Relaxed structures: Ni5Ge

Films of Ni5Ge with (100) faces were cut to different thicknesses. Each has the bulk's composition, and bare surfaces. The in-plane lattice was held at the bulk's, and all atoms relaxed.

The (100) surface of Ni5Ge (Cmmm), 3.5 Å film, spin-polarized, relaxed in r2SCAN:
12
Lattice="10.4355 0 0 0 3.5174 0 0 0 14.7733" pbc="T T F"
Ge 0 1.759 6.442
Ni 5.218 0 6.543
Ni 1.721 0 6.558
Ni 8.715 0 6.558
Ni 3.49 1.759 6.616
Ni 6.946 1.759 6.616
Ni 0 0 8.23
Ni 3.497 0 8.216
Ni 6.939 0 8.216
Ni 1.728 1.759 8.158
Ni 8.707 1.759 8.158
Ge 5.218 1.759 8.331

The (100) surface of Ni5Ge (Cmmm), 3.5 Å film, spin-polarized, relaxed in PBEsol:
12
Lattice="10.3616 0 0 0 3.5078 0 0 0 14.7733" pbc="T T F"
Ni 5.181 0 6.507
Ge 0 1.754 6.528
Ni 1.698 0 6.581
Ni 8.663 0 6.581
Ni 3.449 1.754 6.569
Ni 6.913 1.754 6.569
Ni 3.483 0 8.192
Ni 6.879 0 8.192
Ni 1.732 1.754 8.204
Ge 5.181 1.754 8.245
Ni 8.629 1.754 8.204
Ni 0 0 8.266

The (100) surface of Ni5Ge (Cmmm), 5.3 Å film, spin-polarized, relaxed in r2SCAN:
18
Lattice="10.4355 0 0 0 3.5174 0 0 0 16.5466" pbc="T T F"
Ge 0 1.759 6.424
Ni 1.647 0 6.532
Ni 8.788 0 6.532
Ni 3.449 1.759 6.592
Ni 6.986 1.759 6.592
Ni 5.218 0 6.662
Ni 0 0 8.273
Ni 3.359 0 8.273
Ni 7.077 0 8.273
Ni 1.674 1.759 8.273
Ge 5.218 1.759 8.273
Ni 8.761 1.759 8.273
Ni 5.218 0 9.884
Ni 1.647 0 10.015
Ni 8.788 0 10.015
Ni 3.449 1.759 9.954
Ni 6.986 1.759 9.954
Ge 0 1.759 10.123

The (100) surface of Ni5Ge (Cmmm), 5.3 Å film, spin-polarized, relaxed in PBEsol:
18
Lattice="10.3616 0 0 0 3.5078 0 0 0 16.5466" pbc="T T F"
Ge 0 1.754 6.433
Ni 1.653 0 6.535
Ni 8.708 0 6.535
Ni 5.181 0 6.639
Ni 3.437 1.754 6.595
Ni 6.925 1.754 6.595
Ni 0 0 8.273
Ni 3.35 0 8.273
Ni 7.012 0 8.273
Ni 1.677 1.754 8.273
Ge 5.181 1.754 8.273
Ni 8.684 1.754 8.273
Ni 5.181 0 9.908
Ni 1.653 0 10.012
Ni 8.708 0 10.012
Ni 3.437 1.754 9.952
Ni 6.925 1.754 9.952
Ge 0 1.754 10.114

The (100) surface of Ni5Ge (Cmmm), 7.1 Å film, spin-polarized, relaxed in r2SCAN:
24
Lattice="10.4355 0 0 0 3.5174 0 0 0 18.3199" pbc="T T F"
Ge 0 1.759 6.47
Ni 1.585 0 6.587
Ni 5.218 0 6.556
Ni 8.85 0 6.587
Ni 3.388 1.759 6.56
Ni 7.047 1.759 6.56
Ni 3.39 0 8.215
Ni 7.045 0 8.215
Ge 5.218 1.759 8.153
Ni 1.689 1.759 8.317
Ni 8.746 1.759 8.317
Ni 0 0 8.446
Ni 5.218 0 9.874
Ni 3.529 1.759 10.003
Ni 6.907 1.759 10.003
Ni 1.827 0 10.105
Ni 8.608 0 10.105
Ge 0 1.759 10.167
Ni 3.632 0 11.733
Ni 6.803 0 11.733
Ni 0 0 11.764
Ni 1.83 1.759 11.76
Ge 5.218 1.759 11.849
Ni 8.606 1.759 11.76

The (100) surface of Ni5Ge (Cmmm), 7.1 Å film, spin-polarized, relaxed in PBEsol:
24
Lattice="10.3616 0 0 0 3.5078 0 0 0 18.3199" pbc="T T F"
Ge 0 1.754 6.478
Ni 1.607 0 6.581
Ni 5.181 0 6.554
Ni 8.755 0 6.581
Ni 3.389 1.754 6.57
Ni 6.972 1.754 6.57
Ni 3.38 0 8.234
Ni 6.982 0 8.234
Ge 5.181 1.754 8.175
Ni 1.689 1.754 8.301
Ni 8.673 1.754 8.301
Ni 0 0 8.412
Ni 5.181 0 9.908
Ni 3.492 1.754 10.019
Ni 6.87 1.754 10.019
Ni 1.801 0 10.086
Ni 8.561 0 10.086
Ge 0 1.754 10.145
Ni 3.574 0 11.739
Ni 6.787 0 11.739
Ni 1.792 1.754 11.75
Ni 8.57 1.754 11.75
Ni 0 0 11.766
Ge 5.181 1.754 11.842
